Relaxed structures: CaLi4P2

In CaLi4P2, a fraction x of the P atoms was replaced by As. Every composition used one cell of 14 atoms with 4 of these sites, and the atoms and the lattice relaxed.

CaLi4P2 (C2/m), relaxed in PBEsol (GPAW):
{"group": "C2/m", "cell": {"a": 7.299, "b": 4.215, "c": 7.847, "beta": 108.07}, "sites": [["Ca", "2a", 0, 0, 0], ["Li", "4i", 0.0762, 0.5, 0.7287], ["Li", "4i", 0.137, 0, 0.4109], ["P", "4i", 0.2493, 0.5, 0.2477]]}

CaLi4P2 (C2/m), relaxed in r2SCAN (VASP):
{"group": "C2/m", "cell": {"a": 7.296, "b": 4.214, "c": 7.896, "beta": 107.84}, "sites": [["Ca", "2a", 0, 0, 0], ["Li", "4i", 0.077, 0.5, 0.7283], ["Li", "4i", 0.1361, 0, 0.4107], ["P", "4i", 0.2499, 0.5, 0.2514]]}

Ca2Li8AsP3 (Pm), relaxed in r2SCAN (VASP):
{"group": "Pm", "cell": {"a": 7.349, "b": 4.244, "c": 7.949, "beta": 107.94}, "sites": [["As", "1a", 0.7495, 0, 0.2491], ["Ca", "1a", 0.0046, 0, 0.9982], ["Ca", "1b", 0.4942, 0.5, 0.9984], ["Li", "1a", 0.1384, 0, 0.4126], ["Li", "1a", 0.4204, 0, 0.274], ["Li", "1a", 0.5786, 0, 0.7356], ["Li", "1a", 0.8607, 0, 0.5932], ["Li", "1b", 0.0723, 0.5, 0.7194], ["Li", "1b", 0.3661, 0.5, 0.5905], ["Li", "1b", 0.6363, 0.5, 0.4117], ["Li", "1b", 0.9277, 0.5, 0.2666], ["P", "1a", 0.2489, 0, 0.7485], ["P", "1b", 0.2519, 0.5, 0.2523], ["P", "1b", 0.7501, 0.5, 0.75]]}

Ca2Li8As3P (Pm), relaxed in r2SCAN (VASP):
{"group": "Pm", "cell": {"a": 7.456, "b": 4.302, "c": 8.043, "beta": 108.0}, "sites": [["As", "1a", 0.2508, 0, 0.7513], ["As", "1a", 0.751, 0, 0.2506], ["As", "1b", 0.2492, 0.5, 0.2477], ["Ca", "1a", 0.9942, 0, 0.9983], ["Ca", "1b", 0.5059, 0.5, 0.9982], ["Li", "1a", 0.1386, 0, 0.4081], ["Li", "1a", 0.4198, 0, 0.2592], ["Li", "1a", 0.579, 0, 0.7256], ["Li", "1a", 0.8632, 0, 0.592], ["Li", "1b", 0.0729, 0.5, 0.7343], ["Li", "1b", 0.3627, 0.5, 0.5914], ["Li", "1b", 0.6364, 0.5, 0.4146], ["Li", "1b", 0.9274, 0.5, 0.2798], ["P", "1b", 0.7489, 0.5, 0.7489]]}

CaLi4As2 (C2/m), relaxed in PBEsol (GPAW):
{"group": "C2/m", "cell": {"a": 7.515, "b": 4.34, "c": 8.029, "beta": 108.18}, "sites": [["As", "4i", 0.2485, 0.5, 0.2452], ["Ca", "2a", 0, 0, 0], ["Li", "4i", 0.0765, 0.5, 0.7295], ["Li", "4i", 0.1368, 0, 0.4105]]}

CaLi4As2 (C2/m), relaxed in r2SCAN (VASP):
{"group": "C2/m", "cell": {"a": 7.507, "b": 4.332, "c": 8.089, "beta": 108.0}, "sites": [["As", "4i", 0.2496, 0, 0.7508], ["Ca", "2a", 0, 0, 0], ["Li", "4i", 0.0749, 0.5, 0.7281], ["Li", "4i", 0.1375, 0, 0.4087]]}
